Relaxed structures: Co4AgRu5

A uniaxial stress strained Co4AgRu5 along [100]. Positive strain is tensile. Indices refer to the conventional cell of the ordered crystal (P4/mmm). The atoms and the rest of the lattice relaxed, so that the only stress is the imposed one.

Co4AgRu5 (P4/mmm), spin-polarized, relaxed in r2SCAN (doubtful):
{"group": "P4/mmm", "cell": {"a": 2.63, "c": 18.477}, "sites": [["Ag", "1a", 0, 0, 0], ["Co", "2g", 0, 0, 0.2121], ["Co", "2g", 0, 0, 0.4044], ["Ru", "1d", 0.5, 0.5, 0.5], ["Ru", "2h", 0.5, 0.5, 0.1208], ["Ru", "2h", 0.5, 0.5, 0.31]]}

Co4AgRu5 (P4/mmm), -2% uniaxial strain along [100], spin-polarized, relaxed in PBEsol:
{"group": "Pmmm", "cell": {"a": 2.541, "b": 2.6, "c": 18.654}, "sites": [["Ag", "1a", 0, 0, 0], ["Co", "2q", 0, 0, 0.2112], ["Co", "2q", 0, 0, 0.4041], ["Ru", "1h", 0.5, 0.5, 0.5], ["Ru", "2t", 0.5, 0.5, 0.1195], ["Ru", "2t", 0.5, 0.5, 0.3095]]}

Co4AgRu5 (P4/mmm), -2% uniaxial strain along [100], spin-polarized, relaxed in r2SCAN (doubtful):
{"group": "Pmmm", "cell": {"a": 2.578, "b": 2.636, "c": 18.663}, "sites": [["Ag", "1a", 0, 0, 0], ["Co", "2q", 0, 0, 0.2122], ["Co", "2q", 0, 0, 0.4044], ["Ru", "1h", 0.5, 0.5, 0.5], ["Ru", "2t", 0.5, 0.5, 0.1207], ["Ru", "2t", 0.5, 0.5, 0.3101]]}

Co4AgRu5 (P4/mmm), -1% uniaxial strain along [100], spin-polarized, relaxed in PBEsol:
{"group": "Pmmm", "cell": {"a": 2.567, "b": 2.596, "c": 18.565}, "sites": [["Ag", "1a", 0, 0, 0], ["Co", "2q", 0, 0, 0.2111], ["Co", "2q", 0, 0, 0.4041], ["Ru", "1h", 0.5, 0.5, 0.5], ["Ru", "2t", 0.5, 0.5, 0.1195], ["Ru", "2t", 0.5, 0.5, 0.3095]]}

Co4AgRu5 (P4/mmm), -1% uniaxial strain along [100], spin-polarized, relaxed in r2SCAN (doubtful):
{"group": "Pmmm", "cell": {"a": 2.604, "b": 2.632, "c": 18.574}, "sites": [["Ag", "1a", 0, 0, 0], ["Co", "2q", 0, 0, 0.2121], ["Co", "2q", 0, 0, 0.4044], ["Ru", "1h", 0.5, 0.5, 0.5], ["Ru", "2t", 0.5, 0.5, 0.1207], ["Ru", "2t", 0.5, 0.5, 0.3101]]}

Co4AgRu5 (P4/mmm), +1% uniaxial strain along [100], spin-polarized, relaxed in PBEsol:
{"group": "Pmmm", "cell": {"a": 2.59, "b": 2.619, "c": 18.381}, "sites": [["Ag", "1a", 0, 0, 0], ["Co", "2q", 0, 0, 0.2109], ["Co", "2q", 0, 0, 0.4041], ["Ru", "1h", 0.5, 0.5, 0.5], ["Ru", "2t", 0.5, 0.5, 0.1196], ["Ru", "2t", 0.5, 0.5, 0.3096]]}

Co4AgRu5 (P4/mmm), +1% uniaxial strain along [100], spin-polarized, relaxed in r2SCAN (doubtful):
{"group": "Pmmm", "cell": {"a": 2.632, "b": 2.657, "c": 18.363}, "sites": [["Ag", "1a", 0, 0, 0], ["Co", "2q", 0, 0, 0.2122], ["Co", "2q", 0, 0, 0.4044], ["Ru", "1h", 0.5, 0.5, 0.5], ["Ru", "2t", 0.5, 0.5, 0.121], ["Ru", "2t", 0.5, 0.5, 0.3101]]}

Co4AgRu5 (P4/mmm), +2% uniaxial strain along [100], spin-polarized, relaxed in PBEsol:
{"group": "Pmmm", "cell": {"a": 2.588, "b": 2.645, "c": 18.288}, "sites": [["Ag", "1a", 0, 0, 0], ["Co", "2q", 0, 0, 0.2108], ["Co", "2q", 0, 0, 0.4041], ["Ru", "1h", 0.5, 0.5, 0.5], ["Ru", "2t", 0.5, 0.5, 0.1196], ["Ru", "2t", 0.5, 0.5, 0.3096]]}

Co4AgRu5 (P4/mmm), +2% uniaxial strain along [100], spin-polarized, relaxed in r2SCAN (doubtful):
{"group": "Pmmm", "cell": {"a": 2.653, "b": 2.683, "c": 18.173}, "sites": [["Ag", "1a", 0, 0, 0], ["Co", "2q", 0, 0, 0.213], ["Co", "2q", 0, 0, 0.4046], ["Ru", "1h", 0.5, 0.5, 0.5], ["Ru", "2t", 0.5, 0.5, 0.1216], ["Ru", "2t", 0.5, 0.5, 0.3101]]}

Co4AgRu5 (P4/mmm), +2% uniaxial strain along [100], other dimensions held, spin-polarized, relaxed in PBEsol:
{"group": "Pmmm", "cell": {"a": 2.593, "b": 2.645, "c": 18.474}, "sites": [["Ag", "1a", 0, 0, 0], ["Co", "2q", 0, 0, 0.2112], ["Co", "2q", 0, 0, 0.4042], ["Ru", "1h", 0.5, 0.5, 0.5], ["Ru", "2t", 0.5, 0.5, 0.1202], ["Ru", "2t", 0.5, 0.5, 0.3099]]}

Co4AgRu5 (P4/mmm), +2% uniaxial strain along [100], other dimensions held, spin-polarized, relaxed in r2SCAN (doubtful):
{"group": "Pmmm", "cell": {"a": 2.63, "b": 2.683, "c": 18.478}, "sites": [["Ag", "1a", 0, 0, 0], ["Co", "2q", 0, 0, 0.2132], ["Co", "2q", 0, 0, 0.4047], ["Ru", "1h", 0.5, 0.5, 0.5], ["Ru", "2t", 0.5, 0.5, 0.1219], ["Ru", "2t", 0.5, 0.5, 0.3103]]}
